Relaxed structures: Rb2TeBr6

In Rb2TeBr6, every Br atom was replaced by Cl or I. Each began in the structure of Rb2TeBr6, and the atoms and the lattice relaxed within its symmetry.

Rb2TeBr6 (Fm-3m), unstable to distortion according to a learned potential, relaxed in vdW-DF-cx (SIESTA):
{"group": "Fm-3m", "cell": {"a": 10.754}, "sites": [["Br", "24e", 0, 0, 0.2547], ["Rb", "8c", 0.25, 0.25, 0.25], ["Te", "4a", 0, 0, 0]]}

Rb2TeCl6 (Fm-3m), relaxed in PBEsol (GPAW):
{"group": "Fm-3m", "cell": {"a": 10.15}, "sites": [["Cl", "24e", 0, 0, 0.2496], ["Rb", "8c", 0.25, 0.25, 0.25], ["Te", "4a", 0, 0, 0]]}

Rb2TeCl6 (Fm-3m), relaxed in SCAN (VASP):
{"group": "Fm-3m", "cell": {"a": 10.22}, "sites": [["Cl", "24e", 0, 0, 0.2496], ["Rb", "8c", 0.25, 0.25, 0.25], ["Te", "4a", 0, 0, 0]]}

Rb2TeCl6 (Fm-3m), relaxed in vdW-DF-cx (SIESTA):
{"group": "Fm-3m", "cell": {"a": 10.239}, "sites": [["Cl", "24e", 0, 0, 0.2518], ["Rb", "8c", 0.25, 0.25, 0.25], ["Te", "4a", 0, 0, 0]]}

Rb2TeI6 (Fm-3m), unstable to distortion according to a learned potential, relaxed in PBEsol (GPAW):
{"group": "Fm-3m", "cell": {"a": 11.514}, "sites": [["I", "24e", 0, 0, 0.254], ["Rb", "8c", 0.25, 0.25, 0.25], ["Te", "4a", 0, 0, 0]]}

Rb2TeI6 (Fm-3m), unstable to distortion according to a learned potential, relaxed in LDA (VASP):
{"group": "Fm-3m", "cell": {"a": 11.282}, "sites": [["I", "24e", 0, 0, 0.2575], ["Rb", "8c", 0.25, 0.25, 0.25], ["Te", "4a", 0, 0, 0]]}

Rb2TeI6 (Fm-3m), unstable to distortion according to a learned potential, relaxed in SCAN (VASP):
{"group": "Fm-3m", "cell": {"a": 11.71}, "sites": [["I", "24e", 0, 0, 0.2515], ["Rb", "8c", 0.25, 0.25, 0.25], ["Te", "4a", 0, 0, 0]]}

Rb2TeI6 (Fm-3m), unstable to distortion according to a learned potential, relaxed in vdW-DF-cx (SIESTA):
{"group": "Fm-3m", "cell": {"a": 11.578}, "sites": [["I", "24e", 0, 0, 0.2562], ["Rb", "8c", 0.25, 0.25, 0.25], ["Te", "4a", 0, 0, 0]]}

Rb2TeCl6 (Fm-3m), held on the lattice of Rb2TeBr6, relaxed in r2SCAN (VASP):
{"group": "Fm-3m", "cell": {"a": 10.862}, "sites": [["Cl", "24e", 0, 0, 0.2358], ["Rb", "8c", 0.25, 0.25, 0.25], ["Te", "4a", 0, 0, 0]]}

Rb2TeCl6 (Fm-3m), held on the lattice of Rb2TeBr6, relaxed in PBEsol (GPAW):
{"group": "Fm-3m", "cell": {"a": 10.707}, "sites": [["Cl", "24e", 0, 0, 0.2379], ["Rb", "8c", 0.25, 0.25, 0.25], ["Te", "4a", 0, 0, 0]]}

Rb2TeCl6 (Fm-3m), held on the lattice of Rb2TeBr6, relaxed in SCAN (VASP):
{"group": "Fm-3m", "cell": {"a": 10.812}, "sites": [["Cl", "24e", 0, 0, 0.2373], ["Rb", "8c", 0.25, 0.25, 0.25], ["Te", "4a", 0, 0, 0]]}

Rb2TeCl6 (Fm-3m), held on the lattice of Rb2TeBr6, relaxed in vdW-DF-cx (SIESTA):
{"group": "Fm-3m", "cell": {"a": 10.753}, "sites": [["Cl", "24e", 0, 0, 0.2414], ["Rb", "8c", 0.25, 0.25, 0.25], ["Te", "4a", 0, 0, 0]]}
